Relaxed structures: PdSeS

Superlattices of PdSeS and PdTeS were built with (100) interfaces. Each has n planes of Se and then n of Te, and n was varied. Indices refer to the conventional cell of the ordered crystal (P212121). Each stands free: its atoms and lattice relaxed, so the two kinds of layer share one in-plane lattice. The two pure crystals are given unstrained, in the same structure.

PdSeS (P212121), relaxed in PBEsol (VASP):
{"group": "P2_12_12_1", "cell": {"a": 5.616, "b": 5.715, "c": 7.415}, "sites": [["Pd", "4a", 0.0182, 0.0083, 0.4979], ["S", "4a", 0.0968, 0.8828, 0.916], ["Se", "4a", 0.1229, 0.6143, 0.4027]]}

Pd2TeSeS2 (P21), 2 + 2 superlattice, relaxed in PBEsol (VASP):
{"group": "P2_1", "cell": {"a": 5.627, "b": 7.957, "c": 5.807, "beta": 90.24}, "sites": [["Pd", "2a", 0.1537, 0.0016, 0.9266], ["Pd", "2a", 0.3493, 0.5079, 0.5953], ["S", "2a", 0.228, 0.4315, 0.9613], ["S", "2a", 0.2682, 0.0894, 0.2935], ["Se", "2a", 0.4541, 0.5898, 0.2039], ["Te", "2a", 0.0522, 0.8798, 0.5309]]}

Pd2TeSeS2 (P21), 4 + 4 superlattice, relaxed in PBEsol (VASP):
{"group": "P2_1", "cell": {"a": 7.605, "b": 5.834, "c": 11.401, "beta": 90.2}, "sites": [["Pd", "2a", 0.2366, 0.5202, 0.4834], ["Pd", "2a", 0.2478, 0.5052, 0.9872], ["Pd", "2a", 0.256, 0.9856, 0.7403], ["Pd", "2a", 0.2616, 0.9895, 0.2304], ["S", "2a", 0.166, 0.6198, 0.7998], ["S", "2a", 0.1701, 0.6224, 0.2875], ["S", "2a", 0.3326, 0.8769, 0.0394], ["S", "2a", 0.333, 0.8804, 0.549], ["Se", "2a", 0.1585, 0.1149, 0.9332], ["Se", "2a", 0.3452, 0.3844, 0.1816], ["Te", "2a", 0.1351, 0.1163, 0.4304], ["Te", "2a", 0.364, 0.3845, 0.6832]]}

PdTeS (P212121), relaxed in PBEsol (VASP):
{"group": "P2_12_12_1", "cell": {"a": 5.823, "b": 5.993, "c": 7.513}, "sites": [["Pd", "4a", 0.0293, 0.0173, 0.4827], ["S", "4a", 0.089, 0.8746, 0.9185], ["Te", "4a", 0.1396, 0.6174, 0.3877]]}
